Relaxed structures: Ta2Co

In Ta2Co, every Ta atom was replaced by Sc or Sn. Each began in the structure of Ta2Co, and the atoms and the lattice relaxed within its symmetry.

Sc2Co (I4/mcm), relaxed in PBEsol (our DFT code):
{"group": "I4/mcm", "cell": {"a": 6.214, "c": 5.547}, "sites": [["Co", "4a", 0, 0, 0.25], ["Sc", "8h", 0.178, 0.322, 0.5]]}

Sc2Co (I4/mcm), held on the lattice of Ta2Co, relaxed in PBEsol (our DFT code):
{"group": "I4/mcm", "cell": {"a": 6.059, "c": 4.922}, "sites": [["Co", "4a", 0, 0, 0.25], ["Sc", "8h", 0.1686, 0.3314, 0]]}

Sc2Co (I4/mcm), held on the lattice of Ta2Co, relaxed in PBE (VASP):
{"group": "I4/mcm", "cell": {"a": 6.125, "c": 4.976}, "sites": [["Co", "4a", 0, 0, 0.25], ["Sc", "8h", 0.1681, 0.3319, 0]]}

Sc2Co (I4/mcm), held on the lattice of Ta2Co, relaxed in r2SCAN (our DFT code):
{"group": "I4/mcm", "cell": {"a": 6.079, "c": 4.966}, "sites": [["Co", "4a", 0, 0, 0.25], ["Sc", "8h", 0.1693, 0.3307, 0.5]]}
